Computed properties of Ca3SnGe5P6 (Cm)

This crystal was built from CaGe2P2 (R-3m) by replacing 16.7% of the Ge by Sn in an ordered pattern.

How was it computed?
VASP relaxed the cell in r2SCAN+rVV10, with PBE PAW potentials (P, Ca_sv, Ge_d, Sn_d), a 500 eV cutoff, Gaussian smearing of 0.1 eV. A copy was also relaxed with rev-vdW-DF2 (VASP).

Computing times, on virtual CPUs of a shared Intel Xeon server
Method | k-points | One run
r2SCAN+rVV10 (VASP) | 6×6×4 | 5.1 min on 16 CPUs
rev-vdW-DF2 (VASP) | 6×6×4 | 4.3 min on 12 CPUs
HSE06 (VASP) | 6×6×4 | 2 h on 16 CPUs
One run is the wall time to compute the 15-atom cell from scratch, at fixed geometry with those k-points, plus any analysis of its bands, orbitals and charges, which differs between methods. HSE06 (VASP) takes its exact exchange from every second k-point along each axis.

The formation energy's elemental references include orthorhombic P. Optical values are for the mean permittivity over polarisations, from direct transitions, broadened by 0.1 eV or more, and lack excitons, local fields and phonons. They have a k-mesh of their own (8×8×6), which can leave them a few per cent off.

Where are the atoms?
data_Ca3SnGe5P6
_symmetry_space_group_name_H-M 'Cm'
_symmetry_Int_Tables_number 8
_cell_length_a 6.671
_cell_length_b 11.557
_cell_length_c 8.518
_cell_angle_alpha 90
_cell_angle_beta 105.11
_cell_angle_gamma 90
loop_
_atom_site_label
_atom_site_fract_x
_atom_site_fract_y
_atom_site_fract_z
P1 0.0889 0.1652 0.7707
P2 0.5928 0 0.7695
P3 0.396 0 0.2255
P4 0.4145 0.3267 0.2254
Ca1 0.9966 0 0.9991
Ca2 0.0006 0.3348 0.9973
Sn1 0.7951 0 0.3861
Ge1 0.29 0.1666 0.3711
Ge2 0.2095 0.3316 0.6303
Ge3 0.2122 0 0.6302

What does the calculation predict?
Property | Method and value
Formation energy (eV/atom) | r2SCAN+rVV10 gives −0.507, rev-vdW-DF2 gives −0.503
Volume per atom (Å³) | r2SCAN+rVV10 gives 21.13, rev-vdW-DF2 gives 21.52
Reflectance at 589 nm (%) | r2SCAN+rVV10 gives 44.2, rev-vdW-DF2 gives 47.3
Refractive index at 589 nm | r2SCAN+rVV10 gives 4.47, rev-vdW-DF2 gives 4.86

It has no band gap in r2SCAN+rVV10. It has none in HSE06 either.

What is known of its stability?
Its r2SCAN+rVV10 energy of mixing from CaGe2P2 and CaSn2P2 in the R-3m structure is +6 meV/atom.